Relaxed structures: WReO6

Biaxial strain was applied to a sheet of WReO6 in its plane. Positive strain is tensile. Only the atoms relaxed in the strained cells.

A sheet of WReO6, -1% biaxial strain in its plane, relaxed in PBEsol (GPAW) (doubtful):
8
Lattice="3.6864 0 0 0 3.7136 0 0 0 19.3072" pbc="T T F"
O 1.843 0 6.539
Re 1.843 0 8.218
O 1.843 1.857 8.37
O 0 0 8.68
O 1.843 0 10.514
O 0 1.857 10.833
W 0 0 11.148
O 0 0 12.829

A sheet of WReO6, -0.5% biaxial strain in its plane, relaxed in PBEsol (GPAW) (doubtful):
8
Lattice="3.705 0 0 0 3.7323 0 0 0 19.3072" pbc="T T F"
O 1.853 0 6.549
Re 1.853 0 8.228
O 1.853 1.866 8.378
O 0 0 8.678
O 1.853 0 10.512
O 0 1.866 10.835
W 0 0 11.134
O 0 0 12.816

A sheet of WReO6, +0.5% biaxial strain in its plane, relaxed in PBEsol (GPAW) (doubtful):
8
Lattice="3.7423 0 0 0 3.7698 0 0 0 19.3072" pbc="T T F"
O 1.871 0 6.571
Re 1.871 0 8.249
O 1.871 1.885 8.393
O 0 0 8.677
O 1.871 0 10.508
O 0 1.885 10.835
W 0 0 11.109
O 0 0 12.789

A sheet of WReO6, +1% biaxial strain in its plane, relaxed in PBEsol (GPAW) (doubtful):
8
Lattice="3.7609 0 0 0 3.7886 0 0 0 19.3072" pbc="T T F"
O 1.88 0 6.581
Re 1.88 0 8.258
O 1.88 1.894 8.401
O 0 0 8.676
O 1.88 0 10.507
O 0 1.894 10.835
W 0 0 11.097
O 0 0 12.777
